Relaxed structures: WMoSe2Te2

One point defect at a time was put into WMoSe2Te2: Se vacancy (next to 3 W); Mo vacancy; W-on-Mo antisite. The perfect cell has 24 atoms. Its lattice was held, and the atoms relaxed.

A neutral Se vacancy (next to 3 W) in WMoSe2Te2 (P3m1), 24-atom cell, relaxed in rev-vdW-DF2 (VASP):
{"group": "P3m1", "cell": {"a": 6.836, "c": 13.592}, "sites": [["Mo", "1a", 0, 0, 0.2342], ["Mo", "3d", 0.5, 0.0001, 0.2335], ["Se", "1c", "2/3", "1/3", 0.114], ["Se", "3d", 0.0004, 0.5002, 0.8847], ["Se", "3d", 0.1662, 0.3325, 0.1143], ["Te", "1a", 0, 0, 0.6197], ["Te", "1c", "2/3", "1/3", 0.3714], ["Te", "3d", 0.0054, 0.5027, 0.6319], ["Te", "3d", 0.167, 0.3341, 0.3715], ["W", "1c", "2/3", "1/3", 0.7675], ["W", "3d", 0.1552, 0.3105, 0.7659]]}

A neutral Mo vacancy in WMoSe2Te2 (P3m1), 24-atom cell, relaxed in rev-vdW-DF2 (VASP):
{"group": "P3m1", "cell": {"a": 6.836, "c": 13.592}, "sites": [["Mo", "3d", 0.0006, 0.5003, 0.2265], ["Se", "1a", 0, 0, 0.887], ["Se", "1c", "2/3", "1/3", 0.1084], ["Se", "3d", 0.0013, 0.5006, 0.8876], ["Se", "3d", 0.1579, 0.3159, 0.1216], ["Te", "1a", 0, 0, 0.6286], ["Te", "1c", "2/3", "1/3", 0.3647], ["Te", "3d", 0.1677, 0.3354, 0.3708], ["Te", "3d", 0.5004, 0.0009, 0.6289], ["W", "1c", "2/3", "1/3", 0.7681], ["W", "3d", 0.1666, 0.3332, 0.7672]]}

A neutral W-on-Mo antisite in WMoSe2Te2 (P3m1), 24-atom cell, relaxed in rev-vdW-DF2 (VASP):
{"group": "P3m1", "cell": {"a": 6.836, "c": 13.592}, "sites": [["Mo", "3d", 0.5005, 0.001, 0.2353], ["Se", "1a", 0, 0, 0.8851], ["Se", "1c", "2/3", "1/3", 0.1156], ["Se", "3d", 0.1667, 0.3334, 0.1154], ["Se", "3d", 0.5, 0.0001, 0.8851], ["Te", "1a", 0, 0, 0.6266], ["Te", "1c", "2/3", "1/3", 0.3733], ["Te", "3d", 0, 0.5, 0.6266], ["Te", "3d", 0.1669, 0.3337, 0.3728], ["W", "1a", 0, 0, 0.2343], ["W", "1c", "2/3", "1/3", 0.7649], ["W", "3d", 0.1667, 0.3334, 0.7649]]}
